Relaxed structures from a DFT study of interstitial Al in GeO2 (P42/mnm)

They can include metastable forms and reference structures, such as a clean host or a free molecule. Learned potentials proposed many of the starting structures, and made any amorphous part.

A periodic cell (AlGe32O64, charge +3), relaxed in r2SCAN:
97
Lattice="0 8.8233 -5.7402 8.8233 0 -5.7402 -8.8233 0 -5.7402" pbc="T T T"
O 0.983 8.094 -15.925
O -1.272 7.452 -14.384
O 1.297 5.79 -14.342
Ge 4.392 8.81 -14.342
O -3.485 7.979 -12.958
O 0.859 3.618 -12.922
O -0.873 5.261 -12.916
Ge -2.151 6.607 -12.922
Ge 2.207 6.624 -12.906
O 0.891 7.997 -12.925
O 5.282 7.971 -12.926
O 1.266 1.477 -11.481
O -1.329 3.033 -11.481
Ge -4.379 4.402 -11.48
Ge -0.025 4.433 -11.48
Ge 4.426 4.443 -11.481
O -3.072 5.801 -11.481
O 1.328 5.784 -11.481
O 5.734 5.779 -11.481
O -5.668 7.355 -11.481
O -1.335 7.498 -11.48
O 3.083 7.462 -11.481
Ge -4.08 8.817 -11.481
Ge 4.409 8.808 -11.481
O 5.298 3.576 -10.058
Ge 2.207 6.624 -10.055
O -0.915 0.853 -10.004
Ge -2.25 2.226 -10.04
Ge 2.191 2.37 -10.008
O -3.529 3.572 -10.047
O 0.859 3.618 -10.039
O -5.261 5.215 -10.038
O -0.873 5.261 -10.046
O 3.537 5.258 -10.033
Ge -6.593 6.463 -10.009
Ge -2.151 6.607 -10.04
Ge 6.591 6.591 -10.028
O -3.485 7.98 -10.004
O 0.891 7.997 -10.037
O 5.282 7.971 -10.035
Ge 0.031 0.023 -8.601
O -3.129 1.381 -8.578
O 1.359 1.382 -8.641
O 5.695 1.381 -8.643
O -5.698 3.042 -8.62
O 3.125 3.043 -8.601
O -1.338 3.059 -8.628
O 7.485 3.059 -8.593
Ge -4.373 4.411 -8.597
Ge -0.027 4.421 -8.597
Ge 4.45 4.411 -8.625
Ge 8.796 4.421 -8.624
O -3.064 5.774 -8.628
O 1.298 5.79 -8.619
O 5.76 5.774 -8.593
O -5.76 7.45 -8.641
O -1.272 7.452 -8.578
O 3.063 7.45 -8.58
Ge 4.392 8.81 -8.62
O 3.532 0.835 -7.185
O -0.86 0.862 -7.186
Ge -2.169 2.241 -7.194
Ge 2.215 2.208 -7.166
Ge 6.573 2.226 -7.181
Ge -6.633 2.37 -7.213
O -3.525 3.577 -7.163
O 0.885 3.574 -7.188
O 5.295 3.572 -7.174
O 3.563 5.215 -7.184
O -5.286 5.258 -7.188
O -0.876 5.256 -7.164
Ge 2.231 6.464 -7.212
Ge -2.233 6.591 -7.193
O -5.383 0.738 -7.034
O 0.982 8.095 -7.035
Al -6.613 0.004 -5.74
Ge 0.013 0.024 -5.741
Ge 8.503 0.017 -5.741
O 5.757 1.335 -5.74
O -3.025 1.416 -5.741
O 1.34 1.37 -5.74
O 3.094 3.049 -5.741
O -5.741 3.078 -5.74
O -1.312 3.053 -5.741
Ge -0.005 4.388 -5.74
O 1.338 5.753 -5.74
O -1.376 7.417 -5.741
O -5.384 0.738 -4.447
O 3.532 0.835 -4.296
O -0.859 0.862 -4.296
Ge -2.169 2.241 -4.288
Ge 2.215 2.208 -4.315
O 0.885 3.574 -4.293
O -0.876 5.255 -4.318
Ge 0.03 0.023 -2.881
O 1.359 1.382 -2.84
O -0.915 0.853 -1.478

A periodic cell (AlGe78O156, charge +3), relaxed in r2SCAN:
235
Lattice="0 13.235 2.8701 -13.235 0 2.8701 8.8233 4.4117 11.4803" pbc="T T T"
O -5.275 0.861 1.432
Ge -2.256 2.263 1.441
O -0.89 5.291 1.443
O -0.904 0.874 1.463
O 1.358 1.384 2.829
O -7.428 1.427 2.869
O -3.078 1.369 2.869
O -5.737 3.085 2.87
O -1.353 3.078 2.866
Ge -4.408 4.432 2.876
Ge -0.027 4.446 2.888
O -3.076 5.764 2.872
O 1.34 5.768 2.872
O -5.747 7.471 2.869
O -1.363 7.459 2.871
Ge -0.036 8.777 2.871
O -3.086 10.151 2.871
O -1.394 11.809 2.872
O -9.792 0.736 4.158
O 0.968 12.502 4.158
Ge -2.209 2.215 4.308
Ge 2.202 2.215 4.314
Ge -6.571 2.256 4.329
Ge -11.057 2.391 4.337
O -12.405 3.623 4.303
O -7.949 3.57 4.302
O -3.552 3.559 4.309
O 0.86 3.56 4.295
O -9.681 5.266 4.309
O -5.266 5.264 4.318
O -0.867 5.273 4.322
Ge -11.029 6.617 4.305
Ge -6.587 6.61 4.311
Ge -2.215 6.606 4.313
Ge 2.21 6.607 4.311
O -7.933 7.944 4.296
O -3.542 7.957 4.306
O 0.862 7.966 4.308
O -9.653 9.612 4.306
O -5.248 9.655 4.318
O -0.872 9.663 4.303
Ge -6.567 10.972 4.3
Ge -2.248 10.977 4.329
O -3.548 12.375 4.309
O -7.524 1.363 5.701
O -10.131 3.066 5.749
O -1.343 3.063 5.74
O 3.073 3.059 5.738
Ge -8.788 4.44 5.748
Ge 0.005 4.405 5.749
O -7.457 5.765 5.746
O 1.346 5.754 5.743
O -10.159 7.461 5.742
O -1.353 7.46 5.746
O 3.07 7.464 5.744
Ge -8.77 8.756 5.741
Ge -0.027 8.79 5.745
O -11.905 10.139 5.739
O -7.473 10.163 5.742
O 1.305 10.174 5.745
O -10.103 11.75 5.739
O -5.771 11.89 5.739
O -1.301 11.876 5.702
Al -11.028 13.235 5.74
Ge -8.486 13.242 5.739
Ge -4.404 13.244 5.74
Ge 0.016 13.263 5.741
O -5.75 3.066 5.766
Ge -4.393 4.413 5.753
O -3.064 5.755 5.752
O -5.74 7.464 5.75
Ge -4.391 8.784 5.75
O -3.066 10.163 5.764
O 0.879 12.4 7.146
Ge -6.631 2.195 7.179
O 0.861 3.549 7.18
O -7.955 3.556 7.178
O -3.542 3.552 7.187
O 5.287 3.558 7.187
O -9.675 5.266 7.178
O -5.257 5.262 7.188
O -0.858 5.26 7.186
O 3.55 5.261 7.178
Ge -6.588 6.6 7.192
Ge -2.197 6.601 7.187
Ge 2.203 6.61 7.178
O -7.933 7.942 7.188
O -3.534 7.95 7.189
O 0.857 7.961 7.176
O -9.655 9.611 7.173
O -5.248 9.654 7.175
O -0.863 9.676 7.174
O 3.541 9.677 7.154
Ge -11.001 10.844 7.204
Ge -6.564 10.974 7.182
Ge -2.186 11.038 7.178
Ge 2.204 11.03 7.177
O -7.921 12.364 7.201
O -3.539 12.384 7.163
O -5.279 14.093 7.175
O -0.853 14.103 7.16
O -5.747 3.058 8.615
O -1.343 3.058 8.618
O 3.065 3.062 8.614
Ge -8.815 4.41 8.617
Ge -4.405 4.403 8.621
Ge 0.001 4.4 8.616
Ge 4.406 4.412 8.613
O -7.463 5.753 8.622
O -3.061 5.75 8.627
O 1.335 5.751 8.619
O 5.747 5.771 8.617
O -5.741 7.468 8.626
O -1.337 7.463 8.621
O 3.057 7.469 8.612
Ge -8.797 8.784 8.625
Ge -4.387 8.813 8.618
Ge 0 8.823 8.61
Ge 4.387 8.834 8.602
O -7.477 10.164 8.603
O -3.057 10.178 8.609
O 1.337 10.183 8.6
O -10.184 11.856 8.565
O -5.746 11.875 8.604
O -1.335 11.896 8.602
O 3.062 11.896 8.594
Ge -8.841 13.215 8.608
Ge -4.406 13.234 8.607
Ge -0.001 13.246 8.604
Ge 4.406 13.244 8.601
O -3.065 14.585 8.606
O 1.343 14.588 8.602
Ge -2.205 6.616 10.043
Ge 2.186 6.609 10.043
Ge 6.565 6.671 10.039
O 0.862 7.971 10.047
O 5.248 7.992 10.045
O -5.274 9.686 10.03
O -0.858 9.685 10.044
O 3.534 9.696 10.031
Ge -6.622 11.033 10.038
Ge -2.204 11.037 10.042
Ge 2.197 11.046 10.033
O -7.976 12.38 10.029
O -3.55 12.385 10.043
O 0.858 12.387 10.034
O 5.257 12.385 10.033
O -9.706 14.082 10.013
O -5.287 14.089 10.034
O -0.861 14.098 10.041
O 3.542 14.095 10.033
Ge -2.205 15.438 10.043
Ge 2.205 15.443 10.047
O 0.853 3.543 10.06
O -3.528 3.565 10.077
O -0.879 5.246 10.074
O -5.258 5.267 10.063
O 3.539 5.262 10.057
Ge -6.612 6.614 10.054
O -7.961 7.961 10.061
O -3.541 7.97 10.066
Ge -4.393 4.432 11.483
Ge -0.015 4.383 11.479
Ge 4.404 4.403 11.481
Ge 8.487 4.405 11.482
O -3.051 5.79 11.525
O 1.301 5.771 11.519
O 5.771 5.757 11.482
O -5.757 7.483 11.488
O -1.305 7.471 11.475
O 3.066 7.484 11.457
O 7.473 7.483 11.479
Ge -4.437 8.862 11.466
Ge 0.027 8.856 11.475
Ge 4.391 8.862 11.47
O -7.494 10.179 11.465
O -3.069 10.182 11.477
O 1.353 10.186 11.475
O 5.741 10.183 11.47
O -5.771 11.895 11.47
O -1.345 11.892 11.477
O 3.064 11.892 11.468
O 7.458 11.882 11.474
Ge -4.42 13.237 11.474
Ge -0.004 13.241 11.471
Ge 4.393 13.235 11.467
O -7.488 14.589 11.477
O -3.073 14.588 11.482
O 1.343 14.584 11.48
O 5.75 14.581 11.456
O -5.313 5.283 12.89
Ge 2.248 6.67 12.893
Ge -2.234 6.802 12.886
O -3.58 8.035 12.918
O 0.872 7.983 12.918
O 5.249 7.991 12.903
O -5.301 9.705 12.902
O -0.862 9.681 12.913
O 3.543 9.69 12.914
Ge -6.647 11.047 12.899
Ge -2.211 11.04 12.91
Ge 2.217 11.041 12.907
Ge 6.588 11.037 12.909
O -3.56 12.381 12.912
O 0.868 12.373 12.899
O 5.267 12.382 12.902
O -5.28 14.091 12.913
O -0.859 14.086 12.925
O 3.552 14.087 12.911
O 7.949 14.077 12.919
Ge -2.201 15.431 12.906
Ge 2.209 15.431 12.913
Ge 6.572 15.391 12.893
Ge -6.603 15.452 12.914
O 5.279 16.789 12.916
O -0.967 5.144 13.063
Ge -4.464 8.89 14.349
Ge 0.037 8.869 14.35
O -3.076 10.185 14.349
O 1.363 10.188 14.349
O -1.34 11.878 14.348
Ge -4.446 13.207 14.343
Ge 0.028 13.2 14.332
Ge 4.409 13.215 14.344
O -3.103 14.581 14.341
O -3.131 5.896 14.351
O -1.33 7.507 14.351
O 1.353 14.568 14.355
O -5.71 16.284 14.391
O -1.357 16.262 14.391
O 3.078 16.277 14.352
O -3.553 12.38 15.782
Ge -2.178 15.255 15.754
O 0.904 16.773 15.758
O -3.442 16.91 15.932

A periodic cell (AlGe32O64, charge +3), relaxed in HSE06:
97
Lattice="0 8.8233 -5.7402 8.8233 0 -5.7402 -8.8233 0 -5.7402" pbc="T T T"
O 0.967 8.095 -15.929
O -1.288 7.456 -14.382
O 1.315 5.783 -14.349
Ge 4.396 8.802 -14.344
O 0.85 3.622 -12.921
O -0.864 5.264 -12.92
Ge -2.148 6.605 -12.919
Ge 2.208 6.629 -12.908
O -3.489 7.985 -12.94
O 0.883 8.001 -12.933
O 5.271 7.969 -12.925
O 1.286 1.487 -11.481
O -1.344 3.044 -11.481
O 3.071 3.092 -11.481
Ge -4.373 4.391 -11.48
Ge -0.028 4.442 -11.48
Ge 4.43 4.448 -11.481
O -3.056 5.788 -11.481
O 1.334 5.791 -11.481
O 5.746 5.776 -11.481
O -5.684 7.345 -11.481
O -1.331 7.488 -11.481
O 3.072 7.467 -11.481
Ge 4.404 8.811 -11.481
Ge 8.494 8.813 -11.481
O 5.293 3.578 -10.056
Ge 2.208 6.629 -10.053
O -0.912 0.847 -10.021
Ge -2.253 2.227 -10.043
Ge 2.181 2.384 -10.012
O -3.537 3.568 -10.041
O 0.85 3.622 -10.04
O -5.251 5.21 -10.04
O -0.864 5.265 -10.042
O 3.55 5.263 -10.035
Ge -6.582 6.449 -10.014
Ge -2.148 6.605 -10.042
Ge 6.587 6.589 -10.022
O -3.489 7.986 -10.021
O 0.883 8.001 -10.028
O 5.271 7.969 -10.036
Ge 0.025 0.03 -8.604
O -3.113 1.376 -8.579
O 1.358 1.391 -8.645
O 5.711 1.377 -8.641
O -5.716 3.05 -8.612
O -1.343 3.057 -8.63
O 3.108 3.051 -8.609
O 7.48 3.057 -8.591
Ge -4.375 4.411 -8.592
Ge -0.027 4.422 -8.592
Ge 4.449 4.411 -8.629
Ge 8.797 4.421 -8.629
O -3.059 5.775 -8.63
O 1.316 5.783 -8.612
O 5.765 5.775 -8.591
O -5.76 7.44 -8.645
O 3.063 7.44 -8.576
O -1.288 7.457 -8.579
Ge 4.396 8.802 -8.617
O 3.539 0.831 -7.193
O -0.85 0.864 -7.185
Ge -2.165 2.244 -7.198
Ge 2.213 2.204 -7.17
Ge 6.57 2.227 -7.177
Ge -6.642 2.384 -7.209
O -3.531 3.578 -7.165
O 0.872 3.57 -7.186
O 5.286 3.568 -7.179
O 3.572 5.21 -7.181
O -5.274 5.263 -7.186
O -0.871 5.255 -7.165
Ge 2.241 6.449 -7.206
Ge -2.236 6.589 -7.199
O -5.369 0.738 -7.031
O 0.967 8.095 -7.031
Al -6.612 0.003 -5.74
Ge -4.072 0.02 -5.741
Ge 0.018 0.022 -5.741
O 5.753 1.344 -5.74
O -3.008 1.416 -5.74
O 1.351 1.366 -5.74
O 3.087 3.041 -5.741
O -1.323 3.058 -5.741
Ge -0.008 4.385 -5.741
O 1.349 5.739 -5.74
O -1.394 7.417 -5.741
O -5.369 0.738 -4.45
O 3.539 0.831 -4.288
O -0.849 0.864 -4.296
Ge -2.165 2.244 -4.284
Ge 2.213 2.204 -4.311
O 0.872 3.57 -4.295
O -0.871 5.255 -4.316
Ge 0.025 0.03 -2.877
O 1.358 1.391 -2.836
O -0.912 0.847 -1.46

A periodic cell (AlGe32O64, charge +2, net moment 1 μB), relaxed in HSE06:
97
Lattice="0 8.8233 -5.7402 8.8233 0 -5.7402 -8.8233 0 -5.7402" pbc="T T T"
O 1.052 8.017 -15.799
O -1.284 7.442 -14.373
O 1.336 5.756 -14.323
O 0.858 3.615 -12.922
O -0.867 5.258 -12.913
Ge -2.151 6.614 -12.916
Ge 2.226 6.619 -12.901
O -3.492 7.991 -12.933
O 0.897 7.993 -12.915
O 5.288 7.981 -12.925
O 1.355 1.555 -11.481
O -1.337 3.028 -11.481
Ge -4.393 4.413 -11.481
Ge -0.019 4.431 -11.481
O -3.06 5.794 -11.481
O 1.347 5.781 -11.481
O 5.74 5.763 -11.481
O -5.699 7.381 -11.481
O 7.394 7.399 -11.481
O -1.322 7.481 -11.481
O 3.091 7.461 -11.481
Al -6.775 8.781 -11.481
Ge 4.411 8.812 -11.481
Ge 2.226 6.619 -10.061
Ge -2.264 2.247 -10.023
Ge 2.217 2.38 -10.022
O -3.544 3.58 -10.05
O 0.858 3.614 -10.04
O 5.308 3.583 -10.048
O -5.257 5.227 -10.038
O -0.867 5.258 -10.049
O 3.561 5.258 -10.039
Ge -6.6 6.48 -9.993
Ge -2.151 6.614 -10.046
Ge 6.585 6.58 -10.018
O -3.492 7.991 -10.029
O 0.897 7.993 -10.046
O 5.288 7.982 -10.037
O -0.974 0.863 -9.925
O 5.682 1.396 -8.655
Ge 0.057 0.005 -8.602
O -3.142 1.396 -8.566
O 1.364 1.401 -8.641
O -5.708 3.057 -8.619
O -1.351 3.076 -8.616
O 3.115 3.057 -8.603
O 7.472 3.075 -8.606
Ge -4.377 4.419 -8.592
Ge -0.018 4.421 -8.598
Ge 4.447 4.418 -8.63
Ge 8.805 4.421 -8.624
O -3.06 5.775 -8.635
O 1.336 5.756 -8.639
O 5.763 5.775 -8.587
O -5.708 7.414 -8.604
O -1.284 7.442 -8.589
O 3.115 7.414 -8.617
Ge -4.428 8.803 -8.608
Ge 4.395 8.803 -8.614
O 3.546 0.838 -7.187
O -0.842 0.854 -7.181
Ge -2.166 2.231 -7.19
Ge 2.212 2.204 -7.17
Ge 6.559 2.247 -7.198
Ge -6.606 2.38 -7.2
O -3.515 3.583 -7.173
O 0.875 3.569 -7.186
O 5.28 3.58 -7.172
O 3.567 5.227 -7.184
O -5.263 5.258 -7.183
O -0.861 5.259 -7.168
Ge 2.224 6.48 -7.229
Ge -2.238 6.58 -7.204
O 1.052 8.017 -7.163
O -5.382 0.738 -7.048
Ge -4.148 0.02 -5.741
Ge 0.019 0.02 -5.741
Ge 8.324 0.081 -5.741
O 5.775 1.338 -5.74
O -3.024 1.404 -5.741
O 1.353 1.368 -5.741
O 3.086 3.049 -5.741
O -5.699 3.116 -5.741
O -1.319 3.055 -5.741
Ge -4.377 4.439 -5.741
Ge 0.006 4.396 -5.741
O 1.358 5.738 -5.741
O -5.382 0.738 -4.435
O 3.546 0.838 -4.295
O -0.842 0.854 -4.3
Ge -2.166 2.231 -4.292
Ge 2.212 2.204 -4.312
O 0.875 3.569 -4.295
O -0.861 5.259 -4.314
Ge 0.057 0.005 -2.88
O 1.364 1.401 -2.841
O -0.973 0.863 -1.556

A periodic cell (AlGe32O64, charge +3), relaxed in DD-RSH-CAM:
97
Lattice="0 8.8233 -5.7402 8.8233 0 -5.7402 -8.8233 0 -5.7402" pbc="T T T"
O 0.953 8.107 -15.937
O 1.329 5.775 -14.351
O -1.304 7.462 -14.384
O 0.837 3.624 -12.917
O -0.854 5.274 -12.923
Ge -2.149 6.607 -12.917
Ge 2.21 6.631 -12.911
O -3.498 7.982 -12.932
O 0.876 8.001 -12.939
O 5.26 7.963 -12.924
O 1.322 1.499 -11.481
O -1.361 3.056 -11.481
O 3.068 3.107 -11.481
Ge -4.366 4.382 -11.481
Ge 4.431 4.449 -11.481
Ge -0.035 4.451 -11.481
O -3.04 5.777 -11.48
O 1.342 5.793 -11.48
O 5.754 5.766 -11.481
O -5.726 7.335 -11.481
O 7.409 7.414 -11.481
O -1.331 7.485 -11.481
O 3.06 7.474 -11.48
Ge 4.401 8.813 -11.48
Ge 8.492 8.79 -11.481
O 5.285 3.574 -10.053
O -0.904 0.851 -10.029
Ge -2.253 2.226 -10.045
Ge 2.172 2.395 -10.02
O -3.548 3.559 -10.038
O 0.837 3.624 -10.044
O -5.239 5.208 -10.044
O -0.854 5.274 -10.038
O 3.563 5.269 -10.035
Ge -6.574 6.437 -10.018
Ge -2.148 6.607 -10.045
Ge 2.21 6.631 -10.05
Ge 6.583 6.585 -10.022
O -3.498 7.981 -10.029
O 0.876 8 -10.022
O 5.261 7.963 -10.037
Ge 0.022 0.038 -8.607
O -3.097 1.371 -8.578
O 1.364 1.396 -8.647
O 5.726 1.37 -8.643
O -5.731 3.057 -8.609
O -1.349 3.059 -8.632
O 3.092 3.057 -8.612
O 7.475 3.059 -8.59
Ge -4.376 4.41 -8.591
Ge -0.026 4.423 -8.591
Ge 4.448 4.41 -8.63
Ge 8.797 4.423 -8.63
O -3.052 5.773 -8.631
O 1.329 5.774 -8.61
O 5.771 5.773 -8.59
O -5.764 7.437 -8.647
O 3.059 7.437 -8.574
O -1.304 7.462 -8.578
Ge -4.423 8.794 -8.606
Ge 4.401 8.795 -8.615
O 3.546 0.832 -7.199
O -0.838 0.869 -7.185
Ge -2.161 2.248 -7.2
Ge 2.213 2.202 -7.17
Ge 6.57 2.226 -7.177
Ge -6.651 2.395 -7.202
O -3.538 3.574 -7.168
O 0.859 3.564 -7.186
O 5.276 3.559 -7.183
O 3.585 5.208 -7.177
O -5.261 5.269 -7.186
O -0.863 5.258 -7.168
Ge 2.249 6.437 -7.203
Ge -2.24 6.585 -7.199
O -5.354 0.725 -7.025
O 0.953 8.107 -7.024
Al -6.613 0.006 -5.74
Ge -4.07 0.043 -5.74
Ge 0.021 0.02 -5.74
O 5.753 1.347 -5.741
O -2.987 1.419 -5.74
O 1.361 1.358 -5.74
O 3.081 3.04 -5.741
O -1.331 3.066 -5.74
Ge -0.008 4.383 -5.74
O 1.354 5.726 -5.741
O -5.354 0.725 -4.457
O 3.546 0.832 -4.282
O -0.838 0.869 -4.297
Ge -2.161 2.248 -4.281
Ge 2.213 2.202 -4.311
O 0.859 3.564 -4.295
O -0.863 5.258 -4.313
Ge 0.022 0.038 -2.874
O 1.364 1.396 -2.834
O -0.904 0.851 -1.452

A periodic cell (AlGe32O64, charge +2, net moment 1 μB), relaxed in DD-RSH-CAM:
97
Lattice="0 8.8233 -5.7402 8.8233 0 -5.7402 -8.8233 0 -5.7402" pbc="T T T"
O 1.066 8.009 -15.767
O -1.3 7.444 -14.372
O 1.35 5.745 -14.321
O 0.851 3.612 -12.917
O -0.857 5.264 -12.915
Ge -2.153 6.616 -12.912
Ge 2.232 6.618 -12.903
O -3.504 7.988 -12.926
O 0.892 7.99 -12.914
O 5.279 7.977 -12.926
O 1.4 1.569 -11.481
O -1.35 3.037 -11.481
O 3.122 3.133 -11.481
Ge -4.394 4.412 -11.481
Ge -0.021 4.437 -11.481
O -3.049 5.785 -11.481
O 1.359 5.78 -11.481
O -5.738 7.386 -11.481
O 7.365 7.406 -11.481
O -1.326 7.478 -11.481
O 3.083 7.465 -11.481
Al -6.814 8.773 -11.481
Ge 4.41 8.812 -11.481
Ge 2.232 6.618 -10.059
Ge -2.267 2.25 -10.023
Ge 2.217 2.387 -10.025
O -3.555 3.575 -10.048
O 0.851 3.612 -10.045
O 5.301 3.58 -10.044
O -5.25 5.232 -10.042
O -0.857 5.263 -10.047
O 3.577 5.263 -10.04
Ge -6.6 6.482 -9.99
Ge -2.153 6.616 -10.05
Ge 6.579 6.575 -10.016
O -3.504 7.988 -10.036
O 0.892 7.99 -10.048
O 5.279 7.977 -10.036
O -0.969 0.862 -9.928
O 5.697 1.392 -8.655
Ge 0.063 0.003 -8.599
O -3.126 1.393 -8.567
O 1.369 1.405 -8.64
O -5.719 3.065 -8.617
O -1.356 3.076 -8.618
O 3.104 3.065 -8.605
O 7.468 3.076 -8.604
Ge -4.38 4.421 -8.594
Ge -0.015 4.421 -8.599
Ge 4.443 4.42 -8.628
Ge 8.808 4.421 -8.622
O 1.35 5.745 -8.641
O -3.053 5.772 -8.636
O 5.77 5.772 -8.585
O -5.705 7.41 -8.6
O -1.3 7.444 -8.59
O 3.118 7.41 -8.622
Ge -4.427 8.798 -8.61
Ge 4.396 8.798 -8.612
O 3.554 0.841 -7.188
O -0.83 0.855 -7.182
Ge -2.164 2.232 -7.191
Ge 2.211 2.204 -7.172
Ge 6.556 2.25 -7.199
Ge -6.606 2.387 -7.197
O -3.522 3.58 -7.178
O 0.863 3.567 -7.186
O 5.269 3.575 -7.173
O 3.573 5.232 -7.18
O -5.247 5.263 -7.182
O -0.855 5.263 -7.171
Ge 2.223 6.482 -7.232
Ge -2.244 6.575 -7.205
O 1.066 8.01 -7.194
O -5.369 0.735 -7.051
Ge -4.157 0.038 -5.741
Ge 0.021 0.018 -5.741
Ge 8.289 0.078 -5.741
O 5.782 1.337 -5.741
O -3.009 1.402 -5.741
O 1.364 1.364 -5.741
O -1.326 3.059 -5.741
O 3.077 3.05 -5.741
Ge -4.374 4.436 -5.741
Ge 0.007 4.399 -5.741
O 1.361 5.734 -5.741
O -3.073 5.751 -5.741
O -5.369 0.735 -4.431
O 3.554 0.841 -4.294
O -0.83 0.855 -4.3
Ge -2.164 2.232 -4.291
Ge 2.211 2.204 -4.31
O 0.862 3.567 -4.296
O -0.855 5.263 -4.311
Ge 0.063 0.003 -2.882
O 1.369 1.405 -2.842
O -0.969 0.862 -1.554
